Rh2Zn3Pt3 (C222)

This crystal was built from RhPt3 (I4/mmm) by replacing 50% of the Pt by Ir in an ordered pattern, then replacing Ir by Zn.

Our DFT code relaxed the cell in r2SCAN, with our DFT code's soft PAW datasets, plane waves to 500 eV, Gaussian smearing of 0.1 eV. That geometry also served for the hybrid HSE06 (our DFT code). A copy was also relaxed with PBEsol (our DFT code) and the machine-learned potential PET-OMAD-S.

Computing times, on virtual CPUs of a shared AMD EPYC server
Method | k-points | One run
r2SCAN (our DFT code) | 9×9×7 | 2.4 min on 1 CPU
r2SCAN (GPAW) | 9×9×7 | not given
PBEsol (our DFT code) | 9×9×7 | 87 s on 1 CPU
OFR2 (VASP) | 9×9×7 | not given
r2SCAN+SOC (our DFT code) | 9×9×7 | 2.2 min on 2 CPUs
HSE06 (our DFT code) | 7×7×6 | 77 s on 6 CPUs
HISS (our DFT code) | 7×7×6 | 71 s on 6 CPUs
PET-OMAD-S | n/a | under 1 s on 1 CPU
One run is the wall time to compute the 8-atom cell from scratch, at fixed geometry with those k-points, plus any analysis of its bands, orbitals and charges, which differs between methods.

HSE06 tends to make a metal's bands too wide and its moments too large, so a GGA is often nearer to measurement. The density of states is a broadened average over interpolated bands, and can be 20% or more from the value at the Fermi level itself.

The crystal is orthorhombic (C222). Its primitive cell in POSCAR format:
Rh2Zn3Pt3
1.0
-1.9465 -1.9465 -3.8084
-1.9465 -1.9465 3.8084
-3.8413 3.8413 0
Rh Zn Pt
2 3 3
Direct
0 0 0
0.5 0.5 0.5
0.5 0.5 0
0.5 0 0.7343
0 0.5 0.2657
0 0 0.5
0.5 0 0.2293
0 0.5 0.7707

At 0 K, PBEsol finds no imaginary vibration at the zone centre.

Formation energy (eV/atom): r2SCAN gives −0.328, PBEsol gives −0.282, PET-OMAD-S gives −0.298
Volume per atom (Å³): r2SCAN gives 14.24, PBEsol gives 14.02, PET-OMAD-S gives 13.96
Bulk modulus (GPa): PBEsol gives 217, PET-OMAD-S gives 213
Density of states at E_F (states/eV per atom): r2SCAN gives 0.78, HSE06 gives 0.54, PBEsol gives 0.85
Shear modulus (GPa): PBEsol gives 62, PET-OMAD-S gives 67
Debye temperature from elasticity (K): PBEsol gives 287, PET-OMAD-S gives 297
Highest phonon at Γ (cm⁻¹): PBEsol gives 223, PET-OMAD-S gives 219

It has no band gap in r2SCAN, and the states at the Fermi level are mainly Rh d and Pt d. It has none in HSE06 or HISS either.